Cubic HfTiSi from first principles

HfTiSi was derived from HfCoSi (F-43m; itself made from CoSi2 by substitution) by replacing Co by Ti.

The geometry is from PBE (VASP, 500 eV cutoff) under symmetry constraints. Values from the machine-learned potential PET-OMat-S follow a separate relaxation.

Computing times, on virtual CPUs of a shared server
Method | k-points | One run
PBE (VASP) | 12×12×12 | 45 s on 1 CPU
r2SCAN+rVV10 (VASP) | 12×12×12 | 13 min on 1 CPU
PET-OMat-S | n/a | under 1 s on 1 CPU
One run is the wall time to compute the 3-atom cell from scratch, at fixed geometry with those k-points, plus any analysis of its bands, orbitals and charges, which differs between methods.

A machine-learned potential finds that this structure, once disturbed, distorts and gains at least 1082 meV per atom. The plasma energy is the unscreened one, from the bands' slopes on the Fermi surface, which was sampled on a fine grid of its own, and not on the k-mesh. It is not the plasmon's energy, which is shifted by transitions between bands. Among metals that have been measured, Drude fits to optical data mostly come within 10% of such values for simple and noble metals. They are up to about 40% lower for transition metals and their compounds, and lower still for strongly correlated ones. Spin-orbit coupling can matter with Hf: in tests on metals with 5d elements, it lowered the plasma energy by 5% typically and 17% at most. The product ρλ of resistivity and mean free path follows from the Fermi surface alone, which was sampled on a fine grid of its own, and not on the k-mesh. It assumes one mean free path λ for all electrons, and gives neither ρ nor λ by itself. The smaller it is, the less resistivity a thin film's or wire's surfaces add. As a guide to real films it is rough: among metals that have been measured, fits to resistivity against thickness match it for some, and are larger for most, at times tenfold. Spin-orbit coupling can matter with Hf: in tests on W and Pt, it raised ρλ by 10 to 25%.

Method | Formation energy (eV/atom) | Volume per atom (Å³) | Drude plasma energy (mean over directions), in eV | Resistivity times mean free path, ρλ (mean over directions), in 10⁻¹⁶ Ω m²
PBE | 0.520 | 20.34 | 3.49 | 8.2
PET-OMat-S | 0.458 | 20.71 | n/a | n/a

It has no band gap in PBE, and the states at the Fermi level are mainly Ti d and Hf d.

At 0 K, PBE finds it unstable, with imaginary vibration at the zone centre (down to 40i cm⁻¹). In PBE it is unstable against its elements.

Cubic, F-43m (No. 216), with a = 6.249 Å
Si 4c (1/4, 1/4, 1/4)
Ti 4a (0, 0, 0)
Hf 4d (1/4, 1/4, 3/4)